Relaxed structures: Li2SbNbO6

Films of Li2SbNbO6 with (11-20) faces were cut to different thicknesses. Each has the bulk's composition, and bare surfaces. Indices refer to the conventional cell of the ordered crystal (R-3). The in-plane lattice was held at the bulk's, and all atoms relaxed.

Li2SbNbO6 (R-3), relaxed in PBE (VASP):
{"group": "R-3", "cell": {"a": 5.195, "c": 13.852}, "sites": [["Li", "6c", 0, 0, 0.2229], ["Nb", "3b", 0, 0, 0.5], ["O", "18f", 0.0051, 0.6262, 0.7529], ["Sb", "3a", 0, 0, 0]]}

The (11-20) surface of Li2SbNbO6 (R-3), 5.2 Å film, relaxed in PBE (VASP):
20
Lattice="7.5699 0.004 0 -0.4428 5.4882 0 0 0 17.5865" pbc="T T F"
O 6.743 1.188 6.373
O 3.147 4.547 6.571
Li 5.02 5.18 6.603
Li 2.018 0.114 7.051
O 1.644 2.151 7.26
O 5.384 3.338 7.515
Nb 7.191 2.419 7.572
Sb 3.363 3.088 7.774
O 0.22 4.447 8.044
O 3.945 1.222 8.361
O 7.188 1.528 9.225
O 2.901 3.787 9.543
Sb -0.243 5.146 9.812
Nb 3.942 0.331 10.014
O 5.307 4.9 10.072
O 1.92 0.596 10.326
Li 1.545 2.633 10.535
Li 5.671 3.058 10.984
O -0.027 3.687 11.016
O 4.39 1.562 11.213

The (11-20) surface of Li2SbNbO6 (R-3), 7.8 Å film, relaxed in PBE (VASP):
30
Lattice="7.5699 0.004 0 -0.4428 5.4882 0 0 0 20.1852" pbc="T T F"
O 3.726 4.369 6.538
O 6.851 1.156 6.587
O 1.629 2.711 6.897
Li 1.828 5.087 7.316
Li 5.294 5.223 7.325
Nb -0.167 2.52 7.567
Sb 3.524 2.832 7.625
O 5.465 2.92 8.092
O 3.29 0.986 8.345
O 0.112 4.532 8.42
O 0.296 1.788 9.244
O 2.932 3.757 9.252
O 5.653 0.048 9.456
Li 5.737 2.374 9.982
Sb 0 0 10.093
Nb 3.785 0.002 10.093
Li 1.39 3.118 10.204
O 1.474 5.444 10.73
O 4.195 1.735 10.933
O 6.831 3.704 10.942
O 7.015 0.96 11.765
O 3.837 4.506 11.84
O 1.662 2.572 12.093
Sb 3.603 2.66 12.56
Nb 7.294 2.972 12.618
Li 1.833 0.27 12.861
Li 5.299 0.405 12.869
O 5.498 2.781 13.289
O 3.401 1.123 13.647
O 0.276 4.337 13.598

The (11-20) surface of Li2SbNbO6 (R-3), 10.4 Å film, relaxed in PBE (VASP):
40
Lattice="7.5699 0.004 0 -0.4428 5.4882 0 0 0 22.7838" pbc="T T F"
O 6.753 1.371 6.429
O 3.615 4.536 6.643
O 1.696 2.547 6.903
Li 5.23 5.423 7.205
Li 1.859 5.389 7.297
Nb -0.135 2.557 7.553
Sb 3.517 2.963 7.698
O 5.446 2.957 8.14
O 0.083 4.569 8.218
O 3.293 1.134 8.505
O 0.256 1.707 9.183
O 2.861 3.806 9.347
O 5.636 0.087 9.436
Li 5.696 2.333 10.029
Sb 7.124 5.352 9.976
Nb 3.805 0.052 10.162
Li 1.908 2.3 10.213
O 1.857 0.129 10.665
O 6.807 3.661 10.962
O 4.096 1.757 11.147
O 7.038 0.994 11.637
O 3.884 4.577 11.822
O 1.706 2.617 12.119
Li 1.655 0.446 12.571
Nb 7.328 2.699 12.622
Li 5.437 0.417 12.755
Sb 3.567 2.887 12.808
O 5.498 2.663 13.347
O 0.259 4.428 13.437
O 3.308 1.039 13.601
O 0.27 1.612 14.279
O 3.038 3.665 14.566
O 5.244 5.281 14.644
Sb -0.396 5.272 15.085
Nb 3.698 0.189 15.231
Li 1.262 2.845 15.487
Li 5.461 2.815 15.579
O 1.867 0.199 15.881
O 7.076 3.702 16.141
O 4.38 1.379 16.354
